Relaxed structures: NbMo3Se8

In NbMo3Se8, one Nb atom in 4 was replaced by Sc, Sb or Ta. All runs used one cell of 48 atoms, in which the atoms and the lattice relaxed.

NbMo3Se8 (P-6m2), relaxed in PBE+D3(BJ):
{"group": "P-6m2", "cell": {"a": 3.313, "c": 25.322}, "sites": [["Mo", "1c", "1/3", "2/3", 0], ["Mo", "2g", 0, 0, 0.2498], ["Nb", "1d", "1/3", "2/3", 0.5], ["Se", "2g", 0, 0, 0.0656], ["Se", "2g", 0, 0, 0.432], ["Se", "2h", "1/3", "2/3", 0.1842], ["Se", "2h", "1/3", "2/3", 0.3154]]}

Sc substituting for Nb in NbMo3Se8 (P-6m2), 1 in 4, relaxed in PBE+D3(BJ):
{"group": "P-6m2", "cell": {"a": 6.651, "c": 25.357}, "sites": [["Mo", "1a", 0, 0, 0], ["Mo", "2h", "1/3", "2/3", 0.249], ["Mo", "3j", 0, 0.5, 0], ["Mo", "6n", 0.3334, 0.1667, 0.2491], ["Nb", "3k", 0.5056, 0.0111, 0.5], ["Sc", "1b", 0, 0, 0.5], ["Se", "2g", 0, 0, 0.1838], ["Se", "2g", 0, 0, 0.3143], ["Se", "2h", "1/3", "2/3", 0.0653], ["Se", "2h", "1/3", "2/3", 0.4343], ["Se", "6n", 0.0002, 0.5001, 0.3144], ["Se", "6n", 0.3333, 0.1667, 0.0653], ["Se", "6n", 0.338, 0.169, 0.4309], ["Se", "6n", 0.5, 0, 0.1838]]}

Sb substituting for Nb in NbMo3Se8 (P-6m2), 1 in 4, relaxed in PBE+D3(BJ):
{"group": "P-6m2", "cell": {"a": 6.656, "c": 25.448}, "sites": [["Mo", "1a", 0, 0, 0], ["Mo", "2h", "1/3", "2/3", 0.2482], ["Mo", "3j", 0, 0.5, 0], ["Mo", "6n", 0.3334, 0.1667, 0.2484], ["Nb", "3k", 0.504, 0.0079, 0.5], ["Sb", "1b", 0, 0, 0.5], ["Se", "2g", 0, 0, 0.1834], ["Se", "2g", 0, 0, 0.3135], ["Se", "2h", "1/3", "2/3", 0.0651], ["Se", "2h", "1/3", "2/3", 0.4338], ["Se", "6n", 0.0006, 0.5003, 0.3134], ["Se", "6n", 0.3333, 0.1667, 0.0651], ["Se", "6n", 0.3559, 0.178, 0.4289], ["Se", "6n", 0.5001, 0.0002, 0.1833]]}

Ta substituting for Nb in NbMo3Se8 (P-6m2), 1 in 4, relaxed in PBE+D3(BJ):
{"group": "P-6m2", "cell": {"a": 6.627, "c": 25.326}, "sites": [["Mo", "1a", 0, 0, 0], ["Mo", "2h", "1/3", "2/3", 0.2497], ["Mo", "3j", 0, 0.5, 0], ["Mo", "6n", 0.3333, 0.1667, 0.2497], ["Nb", "3k", 0.0027, 0.5014, 0.5], ["Se", "2g", 0, 0, 0.1842], ["Se", "2g", 0, 0, 0.3153], ["Se", "2h", "1/3", "2/3", 0.0656], ["Se", "2h", "1/3", "2/3", 0.4315], ["Se", "6n", 0, 0.5, 0.1842], ["Se", "6n", 0.333, 0.1665, 0.4322], ["Se", "6n", 0.3333, "1/6", 0.0656], ["Se", "6n", 0.5, 0.0001, 0.3153], ["Ta", "1b", 0, 0, 0.5]]}
